Relaxed structures: ZrSiO4

Films of ZrSiO4 with (110) faces were cut to different thicknesses. Each has the bulk's composition, and bare surfaces. The in-plane lattice was held at the bulk's, and all atoms relaxed.

ZrSiO4 (I41/amd), relaxed in RPBE (SIESTA):
{"group": "I4_1/amd", "origin": 2, "cell": {"a": 6.708, "c": 6.066}, "sites": [["O", "16h", 0, 0.0661, 0.6942], ["Si", "4a", 0, 0.25, 0.875], ["Zr", "4b", 0, 0.25, 0.375]]}

The (110) surface of ZrSiO4 (I41/amd), 4.7 Å film, relaxed in RPBE (SIESTA):
12
Lattice="5.6304 -0.0008 0 -2.3618 5.111 0 0 0 17.0671" pbc="T T F"
O 4.252 1.103 6.374
O -0.983 4.007 6.374
Si -1.181 2.556 7.172
Zr 2.815 0 7.447
O 3.058 2.24 8.138
O 0.21 2.871 8.138
O 1.391 0.315 8.929
O 1.877 4.795 8.929
Zr 1.634 2.555 9.62
Si 0 0 9.895
O 0.198 1.451 10.693
O 3.071 3.659 10.693

The (110) surface of ZrSiO4 (I41/amd), 7.0 Å film, relaxed in RPBE (SIESTA):
18
Lattice="5.6304 -0.0008 0 -2.3618 5.111 0 0 0 19.407" pbc="T T F"
O 4.239 1.106 6.373
O -0.97 4.004 6.373
Si -1.181 2.556 7.195
Zr 2.815 0 7.423
O 3.081 2.242 8.165
O 0.188 2.868 8.165
O 1.337 0.435 8.839
O 1.931 4.676 8.839
Si 0 0 9.703
Zr 1.634 2.555 9.703
O -0.166 1.396 10.568
O 3.435 3.714 10.568
O 2.525 1.373 11.242
O 0.743 3.737 11.242
Zr -1.181 2.556 11.984
Si 2.815 0 12.212
O 4.042 0.798 13.034
O -0.773 4.312 13.034

The (110) surface of ZrSiO4 (I41/amd), 9.4 Å film, relaxed in RPBE (SIESTA):
24
Lattice="5.6304 -0.0008 0 -2.3618 5.111 0 0 0 21.7468" pbc="T T F"
O 4.241 1.103 6.359
O -0.972 4.007 6.359
Si -1.181 2.556 7.175
Zr 2.815 0 7.411
O 3.076 2.248 8.139
O 0.193 2.863 8.139
O 1.342 0.433 8.836
O 1.926 4.677 8.836
Si 0 0 9.71
Zr 1.634 2.555 9.675
O -0.135 1.386 10.582
O 3.403 3.724 10.582
O 2.681 1.386 11.165
O 0.588 3.725 11.165
Si 2.815 0 12.036
Zr -1.181 2.556 12.071
O 4.158 0.433 12.911
O -0.889 4.677 12.911
O 0.26 2.248 13.607
O 3.008 2.862 13.607
Zr 0 0 14.336
Si 1.634 2.555 14.572
O 1.426 1.104 15.388
O 1.843 4.007 15.388
